CaMnFeBi2 (I-4m2)

CaMnFeBi2 was modelled from CaMnFeAs2 (I-4m2; itself made from CaFe2As2 by substitution) by replacing As by Bi.

How was it computed?
Structure relaxed by PBEsol in the program VASP. Also run on that structure: LAK (VASP). Relaxed separately: the machine-learned potential PET-OMat-S.

Computing times, on virtual CPUs of a shared server
Method | k-points | One run
PBEsol (VASP) | 10×10×10 | 3.9 min on 4 CPUs
LAK (VASP) | 10×10×10 | 6.3 min on 6 CPUs
PET-OMat-S | n/a | under 1 s on 1 CPU
One run is the wall time to compute the 5-atom cell from scratch, at fixed geometry with those k-points, plus any analysis of its bands, orbitals and charges, which differs between methods.

The cell's proportions changed by 45% as it relaxed. The density of states is a broadened average over interpolated bands, and can be 20% or more from the value at the Fermi level itself. The formation energy's elemental references include antiferromagnetic fcc Mn. Bulk CaMnFeBi2 was computed with parallel spins. At its relaxed geometry under PBEsol, the lower of two antiparallel starts ends within 15 meV per magnetic atom, so the true order is left open.

Where are the atoms?
{"space_group": "I-4m2 (No. 119)", "abc_angstrom": [3.686, 3.686, 16.344], "angles": [90, 90, 90], "sites": [["Ca", "2b", 0, 0, 0.5], ["Mn", "2c", 0, 0.5, 0.25], ["Fe", "2d", 0.5, 0, 0.25], ["Bi", "4e", 0, 0, 0.1273]]}

What does the calculation predict?
Property | PBEsol | PET-OMat-S | LAK
Formation energy (eV/atom) | 0.045 | 0.036 | n/a
Spin moment per atom (μB) | 0.99 | n/a | 1.26
Volume per atom (Å³) | 22.20 | 23.63 | n/a
Bulk modulus (GPa) | n/a | 44 | n/a
Density of states at E_F (states/eV per atom) | 0.76 | n/a | 0.69

It has no band gap in PBEsol, and the states at the Fermi level are mainly Mn d and Fe d. Local-orbital PBE in the program SIESTA has no result, as it relaxes the crystal to another structure.

What is known of its stability?
At 0 K, PET-OMat-S finds no imaginary vibration in a supercell of 20 atoms. In PBEsol it is unstable against its elements.